Relaxed structures: Ti4NbAl5

One point defect at a time was put into Ti4NbAl5: Al vacancy (next to 5 Al and 7 Ti); Ti vacancy (next to 9 Al and 3 Ti); Nb interstitial. The perfect cell has 30 atoms. Its lattice was held, and the atoms relaxed.

Ti4NbAl5 (Cm), relaxed in r2SCAN+D3(BJ)-ATM:
{"group": "Cm", "cell": {"a": 17.457, "b": 2.882, "c": 6.65, "beta": 104.33}, "sites": [["Al", "2a", 0.015, 0, 0.7107], ["Al", "2a", 0.2869, 0.5, 0.6924], ["Al", "2a", 0.3172, 0.5, 0.1196], ["Al", "2a", 0.417, 0, 0.9104], ["Al", "2a", 0.4793, 0.5, 0.2757], ["Nb", "2a", 0.0809, 0.5, 0.078], ["Ti", "2a", 0.1148, 0.5, 0.5155], ["Ti", "2a", 0.1814, 0, 0.8769], ["Ti", "2a", 0.2217, 0, 0.3364], ["Ti", "2a", 0.3858, 0, 0.4842]]}

A neutral Al vacancy (next to 5 Al and 7 Ti) in Ti4NbAl5 (Cm), 30-atom cell, relaxed in r2SCAN:
29
Lattice="1.7729 0 -6.4383 0 8.6867 0 8.7559 4.3433 0.1645" pbc="T T T"
Nb 3.076 1.448 -5.873
Nb 3.066 4.335 -5.906
Nb 3.066 7.248 -5.906
Al 7.111 4.336 -5.558
Al 7.111 7.246 -5.558
Al 7.123 10.134 -5.506
Al 9.673 4.311 -4.534
Al 9.673 7.272 -4.534
Al 9.679 10.134 -4.495
Ti 5.05 2.899 -4.217
Ti 5.073 5.791 -4.198
Ti 5.05 8.683 -4.217
Ti 7.721 5.791 -3.199
Ti 7.678 8.671 -3.177
Ti 7.678 11.597 -3.177
Ti 2.756 1.448 -3.097
Ti 2.883 4.32 -3.074
Ti 2.883 7.263 -3.074
Al 5.59 4.349 -1.885
Al 5.59 7.233 -1.885
Al 0.776 2.907 -1.83
Al 0.76 5.791 -1.844
Al 0.776 8.675 -1.83
Ti 3.435 2.867 -0.774
Ti 3.435 8.716 -0.774
Ti 3.404 5.791 -0.726
Al 7.381 8.761 -0.464
Al 7.381 11.508 -0.464
Al 7.492 5.791 -0.44

A neutral Al vacancy (next to 5 Al and 7 Ti) in Ti4NbAl5 (Cm), 30-atom cell, relaxed in PBEsol:
29
Lattice="1.7703 0 -6.4055 0 8.6427 0 8.7157 4.3213 0.1562" pbc="T T T"
Nb 3.066 4.312 -5.871
Nb 3.066 7.212 -5.871
Nb 3.064 1.44 -5.836
Al 7.069 4.314 -5.53
Al 7.069 7.21 -5.53
Al 7.087 10.083 -5.495
Al 9.638 4.291 -4.508
Al 9.638 7.232 -4.508
Al 9.646 10.083 -4.475
Ti 5.035 2.877 -4.195
Ti 5.05 5.762 -4.175
Ti 5.035 8.647 -4.195
Ti 7.673 5.762 -3.188
Ti 7.641 8.631 -3.175
Ti 7.641 11.535 -3.175
Ti 2.778 1.44 -3.087
Ti 2.89 4.298 -3.067
Ti 2.89 7.225 -3.067
Al 5.55 4.311 -1.883
Al 5.55 7.212 -1.883
Al 0.781 2.891 -1.829
Al 0.773 5.762 -1.84
Al 0.781 8.632 -1.829
Ti 3.396 2.855 -0.759
Ti 3.396 8.669 -0.759
Ti 3.387 5.762 -0.726
Al 7.355 8.719 -0.476
Al 7.355 11.447 -0.476
Al 7.454 5.762 -0.448

A neutral Al vacancy (next to 5 Al and 7 Ti) in Ti4NbAl5 (Cm), 30-atom cell, relaxed in r2SCAN+D3(BJ)-ATM:
29
Lattice="1.7669 0 -6.4113 0 8.6471 0 8.7269 4.3236 0.164" pbc="T T T"
Nb 3.055 4.316 -5.88
Nb 3.055 7.213 -5.88
Nb 3.069 1.441 -5.847
Al 7.089 4.317 -5.536
Al 7.089 7.212 -5.536
Al 7.101 10.088 -5.489
Al 9.64 4.291 -4.513
Al 9.64 7.238 -4.513
Al 9.643 10.088 -4.476
Ti 5.036 2.883 -4.195
Ti 5.059 5.765 -4.182
Ti 5.036 8.647 -4.195
Ti 7.693 5.765 -3.186
Ti 7.647 8.634 -3.162
Ti 7.647 11.542 -3.162
Ti 2.747 1.441 -3.084
Ti 2.872 4.302 -3.062
Ti 2.872 7.227 -3.062
Al 5.572 4.329 -1.876
Al 5.572 7.2 -1.876
Al 0.772 2.895 -1.823
Al 0.755 5.765 -1.837
Al 0.772 8.635 -1.823
Ti 3.43 2.852 -0.773
Ti 3.43 8.677 -0.773
Ti 3.395 5.765 -0.726
Al 7.355 8.721 -0.461
Al 7.355 11.456 -0.461
Al 7.467 5.765 -0.436

A neutral Ti vacancy (next to 9 Al and 3 Ti) in Ti4NbAl5 (Cm), 30-atom cell, relaxed in r2SCAN:
29
Lattice="1.7729 0 -6.4383 0 8.6867 0 8.7559 4.3433 0.1645" pbc="T T T"
Nb 3.085 1.441 -5.878
Nb 2.954 4.343 -5.93
Nb 3.085 7.245 -5.878
Al 7.126 4.343 -5.572
Al 7.121 7.224 -5.535
Al 7.121 10.149 -5.535
Al 9.683 4.343 -4.518
Al 9.651 7.251 -4.501
Al 9.651 10.122 -4.501
Ti 5.047 2.908 -4.212
Ti 5.047 5.779 -4.212
Ti 5.136 8.687 -4.17
Ti 7.658 5.801 -3.195
Ti 7.658 11.572 -3.195
Ti 2.851 1.443 -3.091
Ti 2.905 4.343 -3.089
Ti 2.851 7.243 -3.091
Al 0.79 2.891 -1.851
Al 5.574 4.343 -1.889
Al 0.79 5.796 -1.851
Al 5.533 7.171 -1.888
Al 5.533 10.203 -1.888
Al 0.783 8.687 -1.844
Ti 3.383 2.923 -0.711
Ti 3.383 5.764 -0.711
Ti 3.459 8.687 -0.694
Al 7.431 8.687 -0.613
Al 7.489 5.819 -0.434
Al 7.489 11.554 -0.434

A neutral Ti vacancy (next to 9 Al and 3 Ti) in Ti4NbAl5 (Cm), 30-atom cell, relaxed in PBEsol:
29
Lattice="1.7703 0 -6.4055 0 8.6427 0 8.7157 4.3213 0.1562" pbc="T T T"
Nb 2.953 4.321 -5.897
Nb 3.08 1.437 -5.844
Nb 3.08 7.205 -5.844
Al 7.082 4.321 -5.54
Al 7.079 7.195 -5.498
Al 7.079 10.09 -5.498
Al 9.646 4.321 -4.494
Al 9.613 7.219 -4.478
Al 9.613 10.066 -4.478
Ti 5.023 2.892 -4.196
Ti 5.023 5.75 -4.196
Ti 5.105 8.643 -4.156
Ti 7.617 5.771 -3.182
Ti 7.617 11.514 -3.182
Ti 2.861 1.436 -3.086
Ti 2.906 4.321 -3.084
Ti 2.861 7.207 -3.086
Al 5.541 4.321 -1.889
Al 5.501 7.143 -1.889
Al 5.501 10.142 -1.889
Al 0.802 2.875 -1.849
Al 0.802 5.768 -1.849
Al 0.792 8.643 -1.839
Ti 3.362 2.909 -0.706
Ti 3.362 5.734 -0.706
Ti 3.429 8.643 -0.689
Al 7.411 8.643 -0.634
Al 7.459 5.789 -0.44
Al 7.459 11.496 -0.44

A neutral Ti vacancy (next to 9 Al and 3 Ti) in Ti4NbAl5 (Cm), 30-atom cell, relaxed in r2SCAN+D3(BJ)-ATM:
29
Lattice="1.7669 0 -6.4113 0 8.6471 0 8.7269 4.3236 0.164" pbc="T T T"
Nb 3.075 1.436 -5.853
Nb 2.942 4.324 -5.902
Nb 3.075 7.211 -5.853
Al 7.105 4.324 -5.55
Al 7.099 7.194 -5.512
Al 7.099 10.1 -5.512
Al 9.648 4.324 -4.496
Al 9.615 7.221 -4.48
Al 9.615 10.073 -4.48
Ti 5.034 2.895 -4.197
Ti 5.034 5.752 -4.197
Ti 5.125 8.647 -4.153
Ti 7.631 5.779 -3.181
Ti 7.631 11.515 -3.181
Ti 2.839 1.438 -3.079
Ti 2.897 4.324 -3.076
Ti 2.839 7.209 -3.079
Al 5.558 4.324 -1.879
Al 5.515 7.139 -1.88
Al 5.515 10.155 -1.88
Al 0.785 2.88 -1.845
Al 0.785 5.767 -1.845
Al 0.778 8.647 -1.837
Ti 3.374 2.91 -0.708
Ti 3.374 5.738 -0.708
Ti 3.449 8.647 -0.691
Al 7.406 8.647 -0.615
Al 7.463 5.792 -0.43
Al 7.463 11.502 -0.43
